Relaxed structures: LiRh2As

Films of LiRh2As with (110) faces were cut to different thicknesses. Each has the bulk's composition, and bare surfaces. Indices refer to the conventional cell of the ordered crystal (Fm-3m). The in-plane lattice was held at the bulk's, and all atoms relaxed.

LiRh2As (Fm-3m), relaxed in r2SCAN (VASP):
{"group": "Fm-3m", "cell": {"a": 5.884}, "sites": [["As", "4b", 0, 0, 0.5], ["Li", "4a", 0, 0, 0], ["Rh", "8c", 0.25, 0.25, 0.25]]}

LiRh2As (Fm-3m), relaxed in BLYP (SIESTA):
{"group": "Fm-3m", "cell": {"a": 6.094}, "sites": [["As", "4b", 0, 0, 0.5], ["Li", "4a", 0, 0, 0], ["Rh", "8c", 0.25, 0.25, 0.25]]}

The (110) surface of LiRh2As (Fm-3m), 4.1 Å film, relaxed in r2SCAN (VASP):
8
Lattice="4.16 0 0 0 5.8831 0 0 0 15.0685" pbc="T T F"
Li 2.08 2.942 5.836
As 2.08 0 6.506
Rh 0 1.373 6.675
Rh 0 4.51 6.675
Rh 2.08 1.569 8.393
Rh 2.08 4.314 8.393
As 0 2.942 8.563
Li 0 0 9.232

The (110) surface of LiRh2As (Fm-3m), 4.1 Å film, relaxed in PBEsol (VASP):
8
Lattice="4.1375 0 0 0 5.8512 0 0 0 15.0685" pbc="T T F"
Li 2.069 2.926 5.838
As 2.069 0 6.501
Rh 0 1.367 6.678
Rh 0 4.485 6.678
Rh 2.069 1.559 8.391
Rh 2.069 4.292 8.391
As 0 2.926 8.568
Li 0 0 9.23

The (110) surface of LiRh2As (Fm-3m), 4.1 Å film, relaxed in BLYP (SIESTA):
8
Lattice="4.3091 0 0 0 6.094 0 0 0 15.0685" pbc="T T F"
Li 2.155 3.047 5.934
As 2.155 0 6.44
Rh 0 1.419 6.673
Rh 0 4.675 6.673
Rh 2.155 1.628 8.396
Rh 2.155 4.466 8.396
As 0 3.047 8.628
Li 0 0 9.135

The (110) surface of LiRh2As (Fm-3m), 6.2 Å film, relaxed in r2SCAN (VASP):
12
Lattice="4.16 0 0 0 5.8831 0 0 0 17.137" pbc="T T F"
Li 2.08 2.942 5.87
As 2.08 0 6.555
Rh 0 1.412 6.649
Rh 0 4.472 6.649
Li 0 0 8.569
Rh 2.08 1.516 8.569
As 0 2.942 8.569
Rh 2.08 4.367 8.569
Rh 0 1.412 10.488
Rh 0 4.472 10.488
As 2.08 0 10.582
Li 2.08 2.942 11.267

The (110) surface of LiRh2As (Fm-3m), 6.2 Å film, relaxed in PBEsol (VASP):
12
Lattice="4.1375 0 0 0 5.8512 0 0 0 17.137" pbc="T T F"
Li 2.069 2.926 5.855
As 2.069 0 6.561
Rh 0 1.404 6.653
Rh 0 4.447 6.653
Li 0 0 8.569
Rh 2.069 1.509 8.569
As 0 2.926 8.569
Rh 2.069 4.342 8.569
Rh 0 1.404 10.484
Rh 0 4.447 10.484
As 2.069 0 10.576
Li 2.069 2.926 11.282

The (110) surface of LiRh2As (Fm-3m), 6.2 Å film, relaxed in BLYP (SIESTA):
12
Lattice="4.3091 0 0 0 6.094 0 0 0 17.137" pbc="T T F"
Li 2.155 3.047 5.906
As 2.155 0 6.48
Rh 0 1.458 6.606
Rh 0 4.636 6.606
Li 0 0 8.569
Rh 2.155 1.563 8.569
As 0 3.047 8.569
Rh 2.155 4.531 8.569
Rh 0 1.458 10.531
Rh 0 4.636 10.531
As 2.155 0 10.657
Li 2.155 3.047 11.231

The (110) surface of LiRh2As (Fm-3m), 8.3 Å film, relaxed in r2SCAN (VASP):
16
Lattice="4.16 0 0 0 5.8831 0 0 0 19.2055" pbc="T T F"
Li 2.08 2.942 5.812
As 2.08 0 6.472
Rh 0 1.412 6.654
Rh 0 4.471 6.654
Li 0 0 8.645
Rh 2.08 1.478 8.559
As 0 2.942 8.569
Rh 2.08 4.405 8.559
As 2.08 0 10.637
Rh 0 1.463 10.647
Li 2.08 2.942 10.561
Rh 0 4.42 10.647
Rh 2.08 1.529 12.551
Rh 2.08 4.354 12.551
As 0 2.942 12.733
Li 0 0 13.393

The (110) surface of LiRh2As (Fm-3m), 8.3 Å film, relaxed in PBEsol (VASP):
16
Lattice="4.1375 0 0 0 5.8512 0 0 0 19.2055" pbc="T T F"
Li 2.069 2.926 5.836
As 2.069 0 6.488
Rh 0 1.406 6.666
Rh 0 4.446 6.666
Li 0 0 8.646
Rh 2.069 1.471 8.563
As 0 2.926 8.579
Rh 2.069 4.38 8.563
As 2.069 0 10.627
Rh 0 1.454 10.642
Li 2.069 2.926 10.56
Rh 0 4.397 10.642
Rh 2.069 1.52 12.54
Rh 2.069 4.331 12.54
As 0 2.926 12.718
Li 0 0 13.369

The (110) surface of LiRh2As (Fm-3m), 8.3 Å film, relaxed in BLYP (SIESTA):
16
Lattice="4.3091 0 0 0 6.094 0 0 0 19.2055" pbc="T T F"
Li 2.155 3.047 5.869
As 2.155 0 6.352
Rh 0 1.457 6.579
Rh 0 4.637 6.579
Rh 2.155 1.525 8.515
As 0 3.047 8.544
Rh 2.155 4.569 8.515
Li 0 0 8.62
Li 2.155 3.047 10.586
As 2.155 0 10.662
Rh 0 1.522 10.691
Rh 0 4.572 10.691
Rh 2.155 1.59 12.626
Rh 2.155 4.504 12.626
As 0 3.047 12.853
Li 0 0 13.336

The (110) surface of LiRh2As (Fm-3m), 10.3 Å film, relaxed in r2SCAN (VASP):
20
Lattice="4.16 0 0 0 5.8831 0 0 0 21.274" pbc="T T F"
Li 2.08 2.942 5.765
As 2.08 0 6.47
Rh 0 1.392 6.646
Rh 0 4.491 6.646
As 0 2.942 8.504
Li 0 0 8.642
Rh 2.08 1.488 8.573
Rh 2.08 4.395 8.573
As 2.08 0 10.637
Rh 0 1.494 10.637
Li 2.08 2.942 10.637
Rh 0 4.389 10.637
Li 0 0 12.632
Rh 2.08 1.488 12.701
Rh 2.08 4.395 12.701
As 0 2.942 12.77
Rh 0 1.392 14.628
Rh 0 4.491 14.628
As 2.08 0 14.804
Li 2.08 2.942 15.509

The (110) surface of LiRh2As (Fm-3m), 10.3 Å film, relaxed in PBEsol (VASP):
20
Lattice="4.1375 0 0 0 5.8512 0 0 0 21.274" pbc="T T F"
Li 2.069 2.926 5.827
As 2.069 0 6.498
Rh 0 1.386 6.671
Rh 0 4.465 6.671
As 0 2.926 8.528
Rh 2.069 1.479 8.587
Rh 2.069 4.372 8.587
Li 0 0 8.66
As 2.069 0 10.637
Rh 0 1.487 10.637
Li 2.069 2.926 10.637
Rh 0 4.364 10.637
Li 0 0 12.614
Rh 2.069 1.479 12.687
As 0 2.926 12.746
Rh 2.069 4.372 12.687
Rh 0 1.386 14.603
Rh 0 4.465 14.603
As 2.069 0 14.776
Li 2.069 2.926 15.447

The (110) surface of LiRh2As (Fm-3m), 10.3 Å film, relaxed in BLYP (SIESTA):
20
Lattice="4.3091 0 0 0 6.094 0 0 0 21.274" pbc="T T F"
Li 2.155 3.047 5.841
As 2.155 0 6.322
Rh 0 1.425 6.55
Rh 0 4.669 6.55
As 0 3.047 8.447
Rh 2.155 1.538 8.502
Rh 2.155 4.556 8.502
Li 0 0 8.6
As 2.155 0 10.637
Rh 0 1.559 10.637
Li 2.155 3.047 10.637
Rh 0 4.535 10.637
Li 0 0 12.674
Rh 2.155 1.538 12.772
As 0 3.047 12.827
Rh 2.155 4.556 12.772
Rh 0 1.425 14.724
Rh 0 4.669 14.724
As 2.155 0 14.952
Li 2.155 3.047 15.433
